Relaxed structures: MgIn3

Films of MgIn3 with (111) faces were cut to different thicknesses. Each has the bulk's composition, and bare surfaces. The in-plane lattice was held at the bulk's, and all atoms relaxed.

The (111) surface of MgIn3 (Pm-3m), 5.4 Å film, relaxed in PBE (VASP):
8
Lattice="6.5922 0 0 -3.2961 5.709 0 0 0 15.6799" pbc="T T F"
In 0 1.874 6.429
In -1.673 4.772 6.429
In 1.673 4.772 6.429
Mg 3.296 1.903 6.676
Mg 0 3.806 9.004
In 1.623 0.937 9.251
In 4.969 0.937 9.251
In 3.296 3.835 9.251

The (111) surface of MgIn3 (Pm-3m), 8.0 Å film, relaxed in PBE (VASP):
12
Lattice="6.5922 0 0 -3.2961 5.709 0 0 0 18.3599" pbc="T T F"
In 0 1.923 6.437
In -1.63 4.747 6.437
In 1.63 4.747 6.437
Mg 3.296 1.903 6.638
In 1.648 0.952 9.18
In 4.944 0.952 9.18
Mg 0 3.806 9.18
In 3.296 3.806 9.18
Mg 0 0 11.722
In -1.63 2.865 11.922
In 1.63 2.865 11.922
In 0 5.689 11.922

The (111) surface of MgIn3 (Pm-3m), 10.7 Å film, relaxed in PBE (VASP):
16
Lattice="6.5922 0 0 -3.2961 5.709 0 0 0 21.0398" pbc="T T F"
In 0 1.922 6.526
In -1.632 4.748 6.526
In 1.632 4.748 6.526
Mg 3.296 1.903 6.683
In 1.624 0.938 9.209
In 4.968 0.938 9.209
Mg 0 3.806 9.241
In 3.296 3.833 9.209
Mg 0 0 11.799
In -1.624 2.868 11.831
In 1.624 2.868 11.831
In 0 5.682 11.831
Mg 3.296 1.903 14.357
In 0 1.884 14.514
In -1.664 4.767 14.514
In 1.664 4.767 14.514
